Cu2SiSe2S (Cmc21)

This crystal was built from Cu2SiS3 (Cmc21) by replacing 66.7% of the S by Se in an ordered pattern.

Structure relaxed by HSE06 in the program VASP. Relaxed separately: r2SCAN (VASP) and the machine-learned potential PET-OMAD-S.

Computing times, on virtual CPUs of a shared Intel Xeon server
Method | k-points | One run
HSE06 (VASP) | 3×3×3 | 6.7 min on 16 CPUs
r2SCAN (VASP) | 4×4×4 | 4.5 min on 4 CPUs
MS2 (VASP) | 4×4×4 | 16 min on 1 CPU
SCAN0 (VASP) | 3×3×2 | 8.4 min on 8 CPUs
PET-OMAD-S | n/a | under 1 s on 1 CPU
One run is the wall time to compute the 12-atom cell from scratch, at fixed geometry with those k-points, plus any analysis of its bands, orbitals and charges, which differs between methods. Semilocal runs correct the energies, forces and stresses of HSE06 (VASP) for a coarse k-mesh, and a single run's time leaves them out.

The formation energy's elemental references include the S8 molecule. The HSE06 k-mesh is coarse, which can put its gap about 0.05 eV off.

Property | Method and value
Band gap (eV) | HSE06 gives 1.98, r2SCAN gives 1.12
Formation energy (eV/atom) | HSE06 gives −0.462, r2SCAN gives −0.410, PET-OMAD-S gives −0.337
Volume per atom (Å³) | HSE06 gives 19.81, r2SCAN gives 19.48, PET-OMAD-S gives 19.04
Bulk modulus (GPa) | PET-OMAD-S gives 77

In HSE06 the gap is indirect. SCAN0 typically makes a semiconductor's gap 0.7 eV too wide. The hybrid SCAN0 in the program VASP disagrees on the band gap, giving 2.86 eV.

At 0 K, PET-OMAD-S finds no imaginary vibration at the zone centre. Its HSE06 energy of mixing from Cu2SiS3 and Cu2SiSe3 in the Cmc21 structure is +14 meV/atom.

The crystal is orthorhombic (Cmc21). Its primitive cell in extended XYZ format, in Å:
12
Lattice="5.7591 -3.318 0 5.7591 3.318 0 0 0 6.2217" pbc="T T T"
Si 5.759 -1.058 2.97
Si 5.759 1.058 6.081
S 5.759 -0.973 5.237
S 5.759 0.973 2.126
Se 7.622 -2.122 2.356
Se 3.896 2.122 5.467
Se 3.896 -2.122 2.356
Se 7.622 2.122 5.467
Cu 7.495 -2.185 6.176
Cu 4.023 2.185 3.065
Cu 4.023 -2.185 6.176
Cu 7.495 2.185 3.065